Cr3P (I-42m)

This crystal was derived from Mo3P (I-42m) by replacing Mo by Cr.

How was it computed?
The DFT code relaxed the cell in PBEsol, with the DFT code's soft PAW datasets, plane waves to 420 eV, Gaussian smearing of 0.1 eV. A copy was also relaxed with the machine-learned potential PET-OMat-S and r2SCAN.

Computing times, on virtual CPUs of a shared Intel Xeon (Granite Rapids) server
Method | k-points | One run
PBEsol | 6×6×6 | 3.7 min on 1 CPU
r2SCAN | 6×6×6 | 2.2 min on 1 CPU
PET-OMat-S | n/a | under 1 s on 1 CPU
One run is the wall time to compute the 16-atom cell from scratch, at fixed geometry with those k-points, plus any analysis of its bands, orbitals and charges, which differs between methods.

The density of states is a broadened average over interpolated bands, and can be 20% or more from the value at the Fermi level itself. The properties listed below are for a state with no moment on Cr. The formation energy's elemental references include orthorhombic P.

Where are the atoms?
Tetragonal, I-42m (No. 121), with a = 8.948 Å, c = 4.441 Å
P 8g (0.212, 1/2, 0)
Cr 8i (0.206, 0.206, 0.245), 8f (0, 0.355, 0), 8i (0.088, 0.088, 0.772)

What does the calculation predict?
Property | Method and value
Formation energy (eV/atom) | PBEsol gives −0.406, PET-OMat-S gives −0.334, r2SCAN gives −0.141
Volume per atom (Å³) | PBEsol gives 11.11, PET-OMat-S gives 11.45, r2SCAN gives 11.23
Bulk modulus (GPa) | PET-OMat-S gives 222
Density of states within 0.4 eV of E_F (states/eV per atom) | PBEsol gives 1.00, r2SCAN gives 0.94

It has no band gap in PBEsol, and the states at the Fermi level are mainly Cr d.

What is known of its stability?
At 0 K, PET-OMat-S finds it unstable, with imaginary vibration at the zone centre (down to 64i cm⁻¹).